Relaxed structures: Pb2ZrSnO6

Hydrostatic pressure was applied to Pb2ZrSnO6. The atoms and the lattice relaxed at each pressure.

Pb2ZrSnO6 (R3m), at 2.5 GPa, relaxed in LDA (VASP):
{"group": "R3m", "cell": {"a": 5.748, "c": 14.254}, "sites": [["O", "9b", 0.0152, 0.5076, 0.7536], ["O", "9b", 0.0172, 0.5086, 0.2519], ["Pb", "3a", 0, 0, 0.2166], ["Pb", "3a", 0, 0, 0.7188], ["Sn", "3a", 0, 0, 0.491], ["Zr", "3a", 0, 0, 0.9891]]}

Pb2ZrSnO6 (R3m), at 5 GPa, relaxed in LDA (VASP):
{"group": "R3m", "cell": {"a": 5.723, "c": 14.161}, "sites": [["O", "9b", 0.0151, 0.5075, 0.7533], ["O", "9b", 0.0173, 0.5087, 0.2515], ["Pb", "3a", 0, 0, 0.218], ["Pb", "3a", 0, 0, 0.7201], ["Sn", "3a", 0, 0, 0.4908], ["Zr", "3a", 0, 0, 0.9889]]}

Pb2ZrSnO6 (R3m), at 7.5 GPa, relaxed in LDA (VASP):
{"group": "R3m", "cell": {"a": 5.699, "c": 14.075}, "sites": [["O", "9b", 0.1742, 0.3484, 0.5804], ["O", "9b", 0.1754, 0.3508, 0.0822], ["Pb", "3a", 0, 0, 0.2787], ["Pb", "3a", 0, 0, 0.7807], ["Sn", "3a", 0, 0, 0.5094], ["Zr", "3a", 0, 0, 0.0113]]}
